Relaxed structures: YZn2Ga2

In YZn2Ga2, a fraction x of the Y atoms was replaced by La. Every composition used one cell of 10 atoms with 2 of these sites, and the atoms and the lattice relaxed.

YZn2Ga2 (Fmmm), relaxed in r2SCAN (VASP):
{"group": "Fmmm", "cell": {"a": 5.761, "b": 5.764, "c": 10.779}, "sites": [["Ga", "8f", 0.25, 0.25, 0.25], ["Y", "4a", 0, 0, 0], ["Zn", "8i", 0, 0, 0.3904]]}

YZn2Ga2 (Fmmm), relaxed in PBEsol (VASP):
{"group": "Fmmm", "cell": {"a": 5.724, "b": 5.731, "c": 10.698}, "sites": [["Ga", "8f", 0.25, 0.25, 0.25], ["Y", "4a", 0, 0, 0], ["Zn", "8i", 0, 0, 0.3905]]}

YZn2Ga2 (Fmmm), relaxed in SOGGA11 (VASP):
{"group": "Fmmm", "cell": {"a": 5.954, "b": 5.968, "c": 10.978}, "sites": [["Ga", "8f", 0.25, 0.25, 0.25], ["Y", "4a", 0, 0, 0], ["Zn", "8i", 0, 0, 0.389]]}

LaYZn4Ga4 (Cmmm), relaxed in PBEsol (VASP):
{"group": "Cmmm", "cell": {"a": 5.866, "b": 10.602, "c": 5.88}, "sites": [["Ga", "8m", 0.25, 0.25, 0.2521], ["La", "2a", 0, 0, 0], ["Y", "2c", 0, 0.5, 0.5], ["Zn", "4i", 0, 0.3873, 0], ["Zn", "4j", 0, 0.1123, 0.5]]}

LaYZn4Ga4 (Cmmm), relaxed in SOGGA11 (VASP):
{"group": "Cmmm", "cell": {"a": 6.078, "b": 10.911, "c": 6.074}, "sites": [["Ga", "8m", 0.25, 0.25, 0.2533], ["La", "2a", 0, 0, 0], ["Y", "2c", 0, 0.5, 0.5], ["Zn", "4i", 0, 0.3865, 0], ["Zn", "4j", 0, 0.1126, 0.5]]}

LaZn2Ga2 (Fmmm), relaxed in r2SCAN (VASP):
{"group": "Fmmm", "cell": {"a": 6.074, "b": 6.08, "c": 10.568}, "sites": [["Ga", "8f", 0.25, 0.25, 0.25], ["La", "4a", 0, 0, 0], ["Zn", "8i", 0, 0, 0.3838]]}

LaZn2Ga2 (started in Fmmm), relaxed in PBEsol (VASP):
{"group": "I4/mmm", "cell": {"a": 4.25, "c": 10.514}, "sites": [["Ga", "4d", 0, 0.5, 0.25], ["La", "2a", 0, 0, 0], ["Zn", "4e", 0, 0, 0.3846]]}
